Relaxed structures: CaIrO3

Biaxial strain was applied to CaIrO3 in the (0001) plane. Positive strain is tensile. Indices refer to the conventional cell of the ordered crystal (P6322). The atoms and the rest of the lattice relaxed, so that the only stress is the imposed one.

CaIrO3 (P6322), relaxed in r2SCAN (our DFT code):
{"group": "P6_322", "cell": {"a": 5.481, "c": 5.192}, "sites": [["Ca", "2c", "1/3", "2/3", 0.25], ["Ir", "2b", 0, 0, 0.25], ["O", "6g", 0, 0.2831, 0.5]]}

CaIrO3 (P6322), relaxed in PBEsol (GPAW):
{"group": "P6_322", "cell": {"a": 5.446, "c": 5.203}, "sites": [["Ca", "2c", "1/3", "2/3", 0.25], ["Ir", "2b", 0, 0, 0.25], ["O", "6g", 0, 0.2827, 0.5]]}

CaIrO3 (P6322), relaxed in LDA (VASP):
{"group": "P6_322", "cell": {"a": 5.361, "c": 5.203}, "sites": [["Ca", "2c", "1/3", "2/3", 0.25], ["Ir", "2b", 0, 0, 0.25], ["O", "6g", 0, 0.2866, 0.5]]}

CaIrO3 (P6322), relaxed in r2SCAN+SOC (our DFT code):
{"group": "P6_322", "cell": {"a": 5.484, "c": 5.205}, "sites": [["Ca", "2c", "1/3", "2/3", 0.25], ["Ir", "2b", 0, 0, 0.25], ["O", "6g", 0, 0.2829, 0.5]]}

CaIrO3 (P6322), relaxed in OFR2 (VASP):
{"group": "P6_322", "cell": {"a": 5.451, "c": 5.221}, "sites": [["Ca", "2c", "1/3", "2/3", 0.25], ["Ir", "2b", 0, 0, 0.25], ["O", "6g", 0, 0.2858, 0.5]]}

CaIrO3 (P6322), relaxed in HSE06 (our DFT code):
{"group": "P6_322", "cell": {"a": 5.539, "c": 5.08}, "sites": [["Ca", "2c", "1/3", "2/3", 0.25], ["Ir", "2b", 0, 0, 0.25], ["O", "6g", 0, 0.2819, 0.5]]}

CaIrO3 (P6322), relaxed in HISS (our DFT code):
{"group": "P6_322", "cell": {"a": 5.529, "c": 5.052}, "sites": [["Ca", "2c", "1/3", "2/3", 0.25], ["Ir", "2b", 0, 0, 0.25], ["O", "6g", 0, 0.2807, 0.5]]}

CaIrO3 (P6322), +0.5% biaxial strain in the (0001) plane, relaxed in r2SCAN (our DFT code):
{"group": "P6_322", "cell": {"a": 5.508, "c": 5.178}, "sites": [["Ca", "2c", "1/3", "2/3", 0.25], ["Ir", "2b", 0, 0, 0.25], ["O", "6g", 0, 0.2826, 0.5]]}

CaIrO3 (P6322), +0.5% biaxial strain in the (0001) plane, relaxed in PBEsol (GPAW):
{"group": "P6_322", "cell": {"a": 5.474, "c": 5.191}, "sites": [["Ca", "2c", "1/3", "2/3", 0.25], ["Ir", "2b", 0, 0, 0.25], ["O", "6g", 0, 0.2821, 0.5]]}

CaIrO3 (P6322), +0.5% biaxial strain in the (0001) plane, relaxed in r2SCAN+SOC (our DFT code):
{"group": "P6_322", "cell": {"a": 5.511, "c": 5.19}, "sites": [["Ca", "2c", "1/3", "2/3", 0.25], ["Ir", "2b", 0, 0, 0.25], ["O", "6g", 0, 0.2824, 0.5]]}

CaIrO3 (P6322), +0.5% biaxial strain in the (0001) plane, relaxed in OFR2 (VASP):
{"group": "P6_322", "cell": {"a": 5.478, "c": 5.206}, "sites": [["Ca", "2c", "1/3", "2/3", 0.25], ["Ir", "2b", 0, 0, 0.25], ["O", "6g", 0, 0.2853, 0.5]]}

CaIrO3 (P6322), +0.5% biaxial strain in the (0001) plane, relaxed in HSE06 (our DFT code):
{"group": "P6_322", "cell": {"a": 5.565, "c": 5.072}, "sites": [["Ca", "2c", "1/3", "2/3", 0.25], ["Ir", "2b", 0, 0, 0.25], ["O", "6g", 0, 0.2812, 0.5]]}

CaIrO3 (P6322), +0.5% biaxial strain in the (0001) plane, relaxed in HISS (our DFT code):
{"group": "P6_322", "cell": {"a": 5.556, "c": 5.043}, "sites": [["Ca", "2c", "1/3", "2/3", 0.25], ["Ir", "2b", 0, 0, 0.25], ["O", "6g", 0, 0.2799, 0.5]]}

CaIrO3 (P6322), +1% biaxial strain in the (0001) plane, relaxed in r2SCAN (our DFT code):
{"group": "P6_322", "cell": {"a": 5.536, "c": 5.164}, "sites": [["Ca", "2c", "1/3", "2/3", 0.25], ["Ir", "2b", 0, 0, 0.25], ["O", "6g", 0, 0.282, 0.5]]}

CaIrO3 (P6322), +1% biaxial strain in the (0001) plane, relaxed in PBEsol (GPAW):
{"group": "P6_322", "cell": {"a": 5.501, "c": 5.179}, "sites": [["Ca", "2c", "1/3", "2/3", 0.25], ["Ir", "2b", 0, 0, 0.25], ["O", "6g", 0, 0.2815, 0.5]]}

CaIrO3 (P6322), +1% biaxial strain in the (0001) plane, relaxed in r2SCAN+SOC (our DFT code):
{"group": "P6_322", "cell": {"a": 5.539, "c": 5.175}, "sites": [["Ca", "2c", "1/3", "2/3", 0.25], ["Ir", "2b", 0, 0, 0.25], ["O", "6g", 0, 0.2818, 0.5]]}

CaIrO3 (P6322), +1% biaxial strain in the (0001) plane, relaxed in OFR2 (VASP):
{"group": "P6_322", "cell": {"a": 5.506, "c": 5.192}, "sites": [["Ca", "2c", "1/3", "2/3", 0.25], ["Ir", "2b", 0, 0, 0.25], ["O", "6g", 0, 0.2847, 0.5]]}

CaIrO3 (P6322), +1% biaxial strain in the (0001) plane, relaxed in HSE06 (our DFT code):
{"group": "P6_322", "cell": {"a": 5.593, "c": 5.062}, "sites": [["Ca", "2c", "1/3", "2/3", 0.25], ["Ir", "2b", 0, 0, 0.25], ["O", "6g", 0, 0.2804, 0.5]]}

CaIrO3 (P6322), +1% biaxial strain in the (0001) plane, relaxed in HISS (our DFT code):
{"group": "P6_322", "cell": {"a": 5.584, "c": 5.034}, "sites": [["Ca", "2c", "1/3", "2/3", 0.25], ["Ir", "2b", 0, 0, 0.25], ["O", "6g", 0, 0.2791, 0.5]]}

CaIrO3 (P6322), +1.5% biaxial strain in the (0001) plane, relaxed in r2SCAN (our DFT code):
{"group": "P6_322", "cell": {"a": 5.563, "c": 5.15}, "sites": [["Ca", "2c", "1/3", "2/3", 0.25], ["Ir", "2b", 0, 0, 0.25], ["O", "6g", 0, 0.2814, 0.5]]}

CaIrO3 (P6322), +1.5% biaxial strain in the (0001) plane, relaxed in PBEsol (GPAW):
{"group": "P6_322", "cell": {"a": 5.528, "c": 5.167}, "sites": [["Ca", "2c", "1/3", "2/3", 0.25], ["Ir", "2b", 0, 0, 0.25], ["O", "6g", 0, 0.2808, 0.5]]}

CaIrO3 (P6322), +1.5% biaxial strain in the (0001) plane, relaxed in LDA (VASP):
{"group": "P6_322", "cell": {"a": 5.442, "c": 5.164}, "sites": [["Ca", "2c", "1/3", "2/3", 0.25], ["Ir", "2b", 0, 0, 0.25], ["O", "6g", 0, 0.2847, 0.5]]}

CaIrO3 (P6322), +1.5% biaxial strain in the (0001) plane, relaxed in r2SCAN+SOC (our DFT code):
{"group": "P6_322", "cell": {"a": 5.566, "c": 5.162}, "sites": [["Ca", "2c", "1/3", "2/3", 0.25], ["Ir", "2b", 0, 0, 0.25], ["O", "6g", 0, 0.2813, 0.5]]}

CaIrO3 (P6322), +1.5% biaxial strain in the (0001) plane, relaxed in OFR2 (VASP):
{"group": "P6_322", "cell": {"a": 5.533, "c": 5.179}, "sites": [["Ca", "2c", "1/3", "2/3", 0.25], ["Ir", "2b", 0, 0, 0.25], ["O", "6g", 0, 0.2841, 0.5]]}

CaIrO3 (P6322), +1.5% biaxial strain in the (0001) plane, relaxed in HSE06 (our DFT code):
{"group": "P6_322", "cell": {"a": 5.621, "c": 5.054}, "sites": [["Ca", "2c", "1/3", "2/3", 0.25], ["Ir", "2b", 0, 0, 0.25], ["O", "6g", 0, 0.2796, 0.5]]}

CaIrO3 (P6322), +1.5% biaxial strain in the (0001) plane, relaxed in HISS (our DFT code):
{"group": "P6_322", "cell": {"a": 5.611, "c": 5.025}, "sites": [["Ca", "2c", "1/3", "2/3", 0.25], ["Ir", "2b", 0, 0, 0.25], ["O", "6g", 0, 0.2783, 0.5]]}

CaIrO3 (P6322), +1.5% biaxial strain in the (0001) plane, other dimensions held, relaxed in r2SCAN (our DFT code):
{"group": "P6_322", "cell": {"a": 5.563, "c": 5.192}, "sites": [["Ca", "2c", "1/3", "2/3", 0.25], ["Ir", "2b", 0, 0, 0.25], ["O", "6g", 0, 0.2804, 0.5]]}

CaIrO3 (P6322), +1.5% biaxial strain in the (0001) plane, other dimensions held, relaxed in PBEsol (GPAW):
{"group": "P6_322", "cell": {"a": 5.528, "c": 5.204}, "sites": [["Ca", "2c", "1/3", "2/3", 0.25], ["Ir", "2b", 0, 0, 0.25], ["O", "6g", 0, 0.2799, 0.5]]}

CaIrO3 (P6322), +1.5% biaxial strain in the (0001) plane, other dimensions held, relaxed in r2SCAN+SOC (our DFT code):
{"group": "P6_322", "cell": {"a": 5.566, "c": 5.204}, "sites": [["Ca", "2c", "1/3", "2/3", 0.25], ["Ir", "2b", 0, 0, 0.25], ["O", "6g", 0, 0.2802, 0.5]]}

CaIrO3 (P6322), +1.5% biaxial strain in the (0001) plane, other dimensions held, relaxed in OFR2 (VASP):
{"group": "P6_322", "cell": {"a": 5.533, "c": 5.221}, "sites": [["Ca", "2c", "1/3", "2/3", 0.25], ["Ir", "2b", 0, 0, 0.25], ["O", "6g", 0, 0.283, 0.5]]}

CaIrO3 (P6322), +1.5% biaxial strain in the (0001) plane, other dimensions held, relaxed in HSE06 (our DFT code):
{"group": "P6_322", "cell": {"a": 5.621, "c": 5.082}, "sites": [["Ca", "2c", "1/3", "2/3", 0.25], ["Ir", "2b", 0, 0, 0.25], ["O", "6g", 0, 0.2791, 0.5]]}

CaIrO3 (P6322), +1.5% biaxial strain in the (0001) plane, other dimensions held, relaxed in HISS (our DFT code):
{"group": "P6_322", "cell": {"a": 5.611, "c": 5.052}, "sites": [["Ca", "2c", "1/3", "2/3", 0.25], ["Ir", "2b", 0, 0, 0.25], ["O", "6g", 0, 0.2778, 0.5]]}
